Mn2CoPd9 (I4/mmm)

This crystal was derived from Mn2CoPd9 (P4/mmm) by rearranging the Mn and Co atoms into a pattern of space group I4/mmm.

Method
VASP relaxed the cell in PBEsol, with PBE PAW potentials (Mn_pv, Co, Pd), a 500 eV cutoff, Gaussian smearing of 0.1 eV. That geometry also served for r2SCAN (VASP). A copy was also relaxed with the machine-learned potential SevenNet-0.

Computing times, on virtual CPUs of a shared Intel Xeon server
Method | k-points | One run
PBEsol (VASP) | 6×6×6 | 6.6 min on 16 CPUs
r2SCAN (VASP) | 6×6×6 | 26 min on 16 CPUs
SevenNet-0 | n/a | under 1 s on 1 CPU
One run is the wall time to compute the 24-atom cell from scratch, at fixed geometry with those k-points, plus any analysis of its bands, orbitals and charges, which differs between methods.

The formation energy's elemental references include antiferromagnetic fcc Mn. Bulk Mn2CoPd9 (I4/mmm order with 67% unlike pairs) was computed with parallel spins. At its relaxed geometry under PBEsol, one antiparallel start ends about 130 meV per magnetic atom higher, and no other order was tried. The k-mesh alone can make changes of about 3% in the density of states, so its trend here is hardly resolved.

Structure
data_Mn2CoPd9
_symmetry_space_group_name_H-M 'I4/mmm'
_symmetry_Int_Tables_number 139
_cell_length_a 5.418
_cell_length_b 5.418
_cell_length_c 23.065
_cell_angle_alpha 90
_cell_angle_beta 90
_cell_angle_gamma 90
loop_
_atom_site_label
_atom_site_fract_x
_atom_site_fract_y
_atom_site_fract_z
Mn1 0 0 0
Mn2 0 0 0.5
Mn3 0 0 0.1665
Co1 0 0 0.3324
Pd1 0 0.5 0.1671
Pd2 0.2517 0.2517 0.0844
Pd3 0 0.5 0
Pd4 0.25 0.25 0.25

Properties
Formation energy (eV/atom): PBEsol gives −0.106, SevenNet-0 gives −0.124
Spin moment per atom (μB): PBEsol gives 1.00, r2SCAN gives 1.07
Volume per atom (Å³): PBEsol gives 14.11, SevenNet-0 gives 15.04
Bulk modulus (GPa): SevenNet-0 gives 118

It has no band gap in PBEsol, and the states at the Fermi level are mainly Pd d and Co d.

Stability
At 0 K, SevenNet-0 finds no imaginary vibration at the zone centre.